Relaxed structures: Ca2PtPd

In Ca2PtPd, one Pd atom in 8 was replaced by Li or Ni. All runs used one cell of 32 atoms, in which the atoms and the lattice relaxed.

Ca2PtPd (Fm-3m), relaxed in r2SCAN (our DFT code):
{"group": "Fm-3m", "cell": {"a": 6.953}, "sites": [["Ca", "8c", 0.25, 0.25, 0.25], ["Pd", "4a", 0, 0, 0], ["Pt", "4b", 0, 0, 0.5]]}

Ca2PtPd (Fm-3m), relaxed in PBEsol (our DFT code):
{"group": "Fm-3m", "cell": {"a": 6.885}, "sites": [["Ca", "8c", 0.25, 0.25, 0.25], ["Pd", "4a", 0, 0, 0], ["Pt", "4b", 0, 0, 0.5]]}

Ca2PtPd (Fm-3m), relaxed in vdW-DF3-opt2 (Quantum ESPRESSO):
{"group": "Fm-3m", "cell": {"a": 6.919}, "sites": [["Ca", "8c", 0.25, 0.25, 0.25], ["Pd", "4a", 0, 0, 0], ["Pt", "4b", 0, 0, 0.5]]}

Ca2PtPd (Fm-3m), relaxed in r2SCAN+SOC (our DFT code):
{"group": "Fm-3m", "cell": {"a": 6.949}, "sites": [["Ca", "8c", 0.25, 0.25, 0.25], ["Pd", "4a", 0, 0, 0], ["Pt", "4b", 0, 0, 0.5]]}

Ca2PtPd (Fm-3m), relaxed in HSE06 (our DFT code):
{"group": "Fm-3m", "cell": {"a": 7.005}, "sites": [["Ca", "8c", 0.25, 0.25, 0.25], ["Pd", "4a", 0, 0, 0], ["Pt", "4b", 0, 0, 0.5]]}

Li substituting for Pd in Ca2PtPd (Fm-3m), 1 in 8, relaxed in r2SCAN (our DFT code):
{"group": "Fm-3m", "cell": {"a": 13.955}, "sites": [["Ca", "32f", 0.1245, 0.1245, 0.3755], ["Ca", "32f", 0.1284, 0.1284, 0.1284], ["Li", "4a", 0, 0, 0], ["Pd", "4b", 0, 0, 0.5], ["Pd", "24d", 0, 0.25, 0.25], ["Pt", "8c", 0.25, 0.25, 0.25], ["Pt", "24e", 0, 0, 0.2456]]}

Li substituting for Pd in Ca2PtPd (Fm-3m), 1 in 8, relaxed in PBEsol (our DFT code):
{"group": "Fm-3m", "cell": {"a": 13.819}, "sites": [["Ca", "32f", 0.1246, 0.1246, 0.3754], ["Ca", "32f", 0.1282, 0.1282, 0.1282], ["Li", "4a", 0, 0, 0], ["Pd", "4b", 0, 0, 0.5], ["Pd", "24d", 0, 0.25, 0.25], ["Pt", "8c", 0.25, 0.25, 0.25], ["Pt", "24e", 0, 0, 0.2463]]}

Li substituting for Pd in Ca2PtPd (Fm-3m), 1 in 8, relaxed in vdW-DF3-opt2 (Quantum ESPRESSO):
{"group": "Fm-3m", "cell": {"a": 13.883}, "sites": [["Ca", "32f", 0.1245, 0.1245, 0.3755], ["Ca", "32f", 0.1283, 0.1283, 0.1283], ["Li", "4a", 0, 0, 0], ["Pd", "4b", 0, 0, 0.5], ["Pd", "24d", 0, 0.25, 0.25], ["Pt", "8c", 0.25, 0.25, 0.25], ["Pt", "24e", 0, 0, 0.2455]]}

Li substituting for Pd in Ca2PtPd (Fm-3m), 1 in 8, relaxed in r2SCAN+SOC (our DFT code):
{"group": "Fm-3m", "cell": {"a": 13.942}, "sites": [["Ca", "32f", 0.1245, 0.1245, 0.3755], ["Ca", "32f", 0.1283, 0.1283, 0.1283], ["Li", "4a", 0, 0, 0], ["Pd", "4b", 0, 0, 0.5], ["Pd", "24d", 0, 0.25, 0.25], ["Pt", "8c", 0.25, 0.25, 0.25], ["Pt", "24e", 0, 0, 0.2459]]}

Li substituting for Pd in Ca2PtPd (Fm-3m), 1 in 8, relaxed in HSE06 (our DFT code):
{"group": "Fm-3m", "cell": {"a": 14.058}, "sites": [["Ca", "32f", 0.1246, 0.1246, 0.3754], ["Ca", "32f", 0.1283, 0.1283, 0.1283], ["Li", "4a", 0, 0, 0], ["Pd", "4b", 0, 0, 0.5], ["Pd", "24d", 0, 0.25, 0.25], ["Pt", "8c", 0.25, 0.25, 0.25], ["Pt", "24e", 0, 0, 0.2458]]}

Ni substituting for Pd in Ca2PtPd (Fm-3m), 1 in 8, relaxed in r2SCAN (our DFT code):
{"group": "Fm-3m", "cell": {"a": 13.884}, "sites": [["Ca", "32f", 0.1242, 0.1242, 0.1242], ["Ca", "32f", 0.1253, 0.1253, 0.3747], ["Ni", "4a", 0, 0, 0], ["Pd", "4b", 0, 0, 0.5], ["Pd", "24d", 0, 0.25, 0.25], ["Pt", "8c", 0.25, 0.25, 0.25], ["Pt", "24e", 0, 0, 0.2493]]}

Ni substituting for Pd in Ca2PtPd (Fm-3m), 1 in 8, relaxed in PBEsol (our DFT code):
{"group": "Fm-3m", "cell": {"a": 13.749}, "sites": [["Ca", "32f", 0.1242, 0.1242, 0.1242], ["Ca", "32f", 0.1253, 0.1253, 0.3747], ["Ni", "4a", 0, 0, 0], ["Pd", "4b", 0, 0, 0.5], ["Pd", "24d", 0, 0.25, 0.25], ["Pt", "8c", 0.25, 0.25, 0.25], ["Pt", "24e", 0, 0, 0.2496]]}

Ni substituting for Pd in Ca2PtPd (Fm-3m), 1 in 8, relaxed in vdW-DF3-opt2 (Quantum ESPRESSO):
{"group": "Fm-3m", "cell": {"a": 13.814}, "sites": [["Ca", "32f", 0.1241, 0.1241, 0.1241], ["Ca", "32f", 0.1253, 0.1253, 0.3747], ["Ni", "4a", 0, 0, 0], ["Pd", "4b", 0, 0, 0.5], ["Pd", "24d", 0, 0.25, 0.25], ["Pt", "8c", 0.25, 0.25, 0.25], ["Pt", "24e", 0, 0, 0.2496]]}

Ni substituting for Pd in Ca2PtPd (Fm-3m), 1 in 8, relaxed in r2SCAN+SOC (our DFT code):
{"group": "Fm-3m", "cell": {"a": 13.874}, "sites": [["Ca", "32f", 0.1243, 0.1243, 0.1243], ["Ca", "32f", 0.1253, 0.1253, 0.3747], ["Ni", "4a", 0, 0, 0], ["Pd", "4b", 0, 0, 0.5], ["Pd", "24d", 0, 0.25, 0.25], ["Pt", "8c", 0.25, 0.25, 0.25], ["Pt", "24e", 0, 0, 0.2493]]}

Ni substituting for Pd in Ca2PtPd (Fm-3m), 1 in 8, relaxed in HSE06 (our DFT code):
{"group": "Fm-3m", "cell": {"a": 13.986}, "sites": [["Ca", "32f", 0.1242, 0.1242, 0.1242], ["Ca", "32f", 0.1253, 0.1253, 0.3747], ["Ni", "4a", 0, 0, 0], ["Pd", "4b", 0, 0, 0.5], ["Pd", "24d", 0, 0.25, 0.25], ["Pt", "8c", 0.25, 0.25, 0.25], ["Pt", "24e", 0, 0, 0.2494]]}
